Cu4Al5 (P-1)

Cu4Al5 was derived from Ag4Al5 (P-1) by replacing Ag by Cu.

We optimised the atoms and lattice with plane-wave r2SCAN, keeping the symmetry. For comparison we relaxed it with the hybrid HSE06, PBEsol and the machine-learned potential MACE-MPA-0.

Computing times, on virtual CPUs of a shared AMD EPYC server
Method | k-points | One run
r2SCAN | 7×8×5 | 71 s on 1 CPU
PBEsol | 7×8×5 | 52 s on 1 CPU
r2SCAN (second run) | 7×8×5 | 73 s on 2 CPUs
HSE12s+SOC | 7×8×5 | 3.1 min on 16 CPUs
HSE06 | 7×8×5 | 48 s on 6 CPUs
MACE-MPA-0 | n/a | under 1 s on 1 CPU
One run is the wall time to compute the 9-atom cell from scratch, at fixed geometry with those k-points, plus any analysis of its bands, orbitals and charges, which differs between methods.

HSE06 tends to make a metal's bands too wide and its moments too large, so a GGA is often nearer to measurement. The density of states is a broadened average over interpolated bands, and can be 20% or more from the value at the Fermi level itself.

The crystal is triclinic (P-1). Its primitive cell in fractional coordinates:
a, b, c = 4.682, 4.675, 6.851 Å; α, β, γ = 71.29°, 89.9°, 60.91°
Al 0 0 0
Al 0.2428 0.2079 0.6503
Al 0.7572 0.7921 0.3497
Al 0.3285 0.3396 0.9986
Al 0.6715 0.6604 0.0014
Cu 0.0989 0.1189 0.329
Cu 0.9011 0.8811 0.671
Cu 0.4365 0.4567 0.3295
Cu 0.5635 0.5433 0.6705

At 0 K, PBEsol finds no imaginary vibration at the zone centre.

Property | r2SCAN | HSE06 | PBEsol | MACE-MPA-0
Formation energy (eV/atom) | −0.106 | −0.101 | −0.105 | −0.106
Volume per atom (Å³) | 13.55 | 13.98 | 13.54 | 13.87
Bulk modulus (GPa) | n/a | n/a | n/a | 103
Density of states at E_F (states/eV per atom) | 0.29 | 0.25 | 0.30 | n/a
Highest phonon at Γ (cm⁻¹) | n/a | n/a | 364 | 327

It has no band gap in r2SCAN. It has none in HSE12s+SOC or HSE06 either.